Tetragonal LiI3O8 from first principles

LiI3O8 was derived from NaI3O8 (P-4) by replacing Na by Li.

Method
We optimised the atoms and lattice with plane-wave PBE, keeping the symmetry. We then ran the hybrid PBE0 on the result. For comparison we relaxed it with the machine-learned potential SevenNet-0 and r2SCAN.

Computing times, on virtual CPUs of a shared Intel Xeon (Granite Rapids) server
Method | k-points | One run
PBE | 3×3×4 | 2.8 min on 1 CPU
r2SCAN | 3×3×4 | 2 min on 1 CPU
PBE0 | 2×2×2 | 11 min on 1 CPU
SevenNet-0 | n/a | under 1 s on 1 CPU
One run is the wall time to compute the 24-atom cell from scratch, at fixed geometry with those k-points, plus any analysis of its bands, orbitals and charges, which differs between methods.

Spin-orbit coupling is left out of the properties listed below, though the crystal holds I. The formation energy's elemental references include the I2 molecule.

Structure
The crystal is tetragonal, P-4 (No. 81), with a = 7.949 Å, c = 5.946 Å. Its sites are O 4h (0.500, 0.257, 0.163), 4h (0.225, 0.068, 0.314), 4h (0.042, 0.675, 0.196), 4h (0.252, 0.423, 0.358); Li 1d (1/2, 1/2, 1/2), 1b (0, 0, 1/2); I 2g (0, 1/2, 0.393), 4h (0.273, 0.246, 0.129).

Properties
Band gap (eV): PBE gives 3.04, PBE0 gives 5.02, r2SCAN gives 3.58
Formation energy (eV/atom): PBE gives −0.557, SevenNet-0 gives −0.642, r2SCAN gives −0.593
Volume per atom (Å³): PBE gives 15.65, SevenNet-0 gives 15.83, r2SCAN gives 14.79
Bulk modulus (GPa): SevenNet-0 gives 19
Harmonic-mean electron mass (m_e): r2SCAN gives 1.290

In PBE the gap is direct; the valence edge is mainly O p; the conduction edge is mainly I p and O p.

Stability
At 0 K, PBE finds almost no stiffness against one strain.